CaYPtGa (Amm2)

The starting structure is a calculated one from the Alexandria database (agm005205313).

The geometry is from r2SCAN (our DFT code, 500 eV cutoff) under symmetry constraints. Values from the hybrid HSE06 (our DFT code) follow a separate relaxation.

Computing times, on virtual CPUs of a shared AMD EPYC server
Method | k-points | One run
r2SCAN (our DFT code) | 9×10×10 | 66 s on 1 CPU
r2SCAN-L (VASP) | 9×10×10 | not given
r2SCAN+SOC (our DFT code) | 9×10×10 | 76 s on 2 CPUs
HSE06 (our DFT code) | 7×8×8 | 58 s on 4 CPUs
One run is the wall time to compute the 4-atom cell from scratch, at fixed geometry with those k-points, plus any analysis of its bands, orbitals and charges, which differs between methods.

The plasma energy is the unscreened one, from the bands' slopes on the Fermi surface, which was sampled on a fine grid of its own, and not on the k-mesh. It is not the plasmon's energy, which is shifted by transitions between bands. Among metals that have been measured, Drude fits to optical data mostly come within 10% of such values for simple and noble metals. They are up to about 40% lower for transition metals and their compounds, and lower still for strongly correlated ones. The mean over directions is a root mean square. Spin-orbit coupling can matter with Pt: in tests on metals with 5d elements, it lowered the plasma energy by 5% typically and 17% at most. The resistivity is only the part that phonons cause in a perfect, ordered crystal, by the Boltzmann equation with harmonic phonons and no thermal expansion. In tests, half of 74 compounds measured 1.1 to 2 times r2SCAN's value, or 1.2 to 2.1 times PBEsol's, in part from their defects. A quarter measured more, carbides often several times as much, and a few about a third less than was computed. Spin-orbit coupling is left out, and can matter with Pt: in tests with Ta, W, Re, Ir and Pt, leaving it out put the resistivity 4 to 36% low. The mean over directions is the inverse of the mean conductivity, and is near a polycrystal's value. HSE06 tends to make a metal's bands too wide and its moments too large, so a GGA is often nearer to measurement.

data_CaYPtGa
_symmetry_space_group_name_H-M 'Amm2'
_symmetry_Int_Tables_number 38
_cell_length_a 4.087
_cell_length_b 4.025
_cell_length_c 11.491
_cell_angle_alpha 90
_cell_angle_beta 90
_cell_angle_gamma 90
loop_
_atom_site_label
_atom_site_fract_x
_atom_site_fract_y
_atom_site_fract_z
Ca1 0 0 0.9993
Ga1 0.5 0 0.5837
Y1 0.5 0 0.2904
Pt1 0 0 0.7274

Property | r2SCAN | HSE06
Formation energy (eV/atom) | −0.894 | −0.878
Volume per atom (Å³) | 23.63 | 23.96
Resistivity from phonons at 300 K (mean over directions), in μΩ cm | 58.7 | n/a
Drude plasma energy (mean over directions), in eV | 3.33 | n/a

It has no band gap in r2SCAN. It has none in HSE06 either. Local-orbital LDA in the program SIESTA disagrees on the volume per atom, giving 21.78 Å³.

At 0 K, r2SCAN finds no imaginary vibration in a supercell of 192 atoms.